Relaxed structures: ErNi2Si2

Biaxial strain was applied to ErNi2Si2 in the (100) plane. Positive strain is tensile. The atoms and the rest of the lattice relaxed, so that the only stress is the imposed one.

ErNi2Si2 (I4/mmm), spin-polarized, relaxed in PBEsol (VASP):
{"group": "I4/mmm", "cell": {"a": 3.9, "c": 9.525}, "sites": [["Er", "2a", 0, 0, 0], ["Ni", "4d", 0, 0.5, 0.25], ["Si", "4e", 0, 0, 0.3732]]}

ErNi2Si2 (I4/mmm), -1.5% biaxial strain in the (100) plane, spin-polarized, relaxed in PBEsol (VASP):
{"group": "Immm", "cell": {"a": 3.841, "b": 3.949, "c": 9.381}, "sites": [["Er", "2a", 0, 0, 0], ["Ni", "4j", 0, 0.5, 0.252], ["Si", "4i", 0, 0, 0.3731]]}

ErNi2Si2 (I4/mmm), +1.5% biaxial strain in the (100) plane, spin-polarized, relaxed in PBEsol (VASP):
{"group": "Immm", "cell": {"a": 3.847, "b": 3.958, "c": 9.666}, "sites": [["Er", "2a", 0, 0, 0], ["Ni", "4j", 0, 0.5, 0.2519], ["Si", "4i", 0, 0, 0.3733]]}

ErNi2Si2 (I4/mmm), +3% biaxial strain in the (100) plane, spin-polarized, relaxed in PBEsol (VASP):
{"group": "Immm", "cell": {"a": 3.793, "b": 4.016, "c": 9.809}, "sites": [["Er", "2a", 0, 0, 0], ["Ni", "4j", 0, 0.5, 0.2539], ["Si", "4i", 0, 0, 0.3735]]}

ErNi2Si2 (I4/mmm), +3% biaxial strain in the (100) plane, other dimensions held, spin-polarized, relaxed in PBEsol (VASP):
{"group": "Immm", "cell": {"a": 3.899, "b": 4.016, "c": 9.809}, "sites": [["Er", "2a", 0, 0, 0], ["Ni", "4j", 0, 0.5, 0.252], ["Si", "4i", 0, 0, 0.3715]]}
